Relaxed structures: WPb2

Hydrostatic pressure was applied to WPb2. The atoms and the lattice relaxed at each pressure.

WPb2 (P6222), at 0.5 GPa, relaxed in PBE (VASP):
{"group": "P6_222", "cell": {"a": 5.558, "c": 7.624}, "sites": [["Pb", "6j", 0.1721, 0.3442, 0.5], ["W", "3d", 0, 0.5, "1/6"]]}

WPb2 (P6222), at 1 GPa, relaxed in PBE (VASP):
{"group": "P6_222", "cell": {"a": 5.545, "c": 7.619}, "sites": [["Pb", "6j", 0.172, 0.344, 0.5], ["W", "3d", 0, 0.5, "1/6"]]}

WPb2 (P6222), at 1.5 GPa, relaxed in PBE (VASP):
{"group": "P6_222", "cell": {"a": 5.532, "c": 7.614}, "sites": [["Pb", "6j", 0.1719, 0.3437, 0.5], ["W", "3d", 0, 0.5, "1/6"]]}
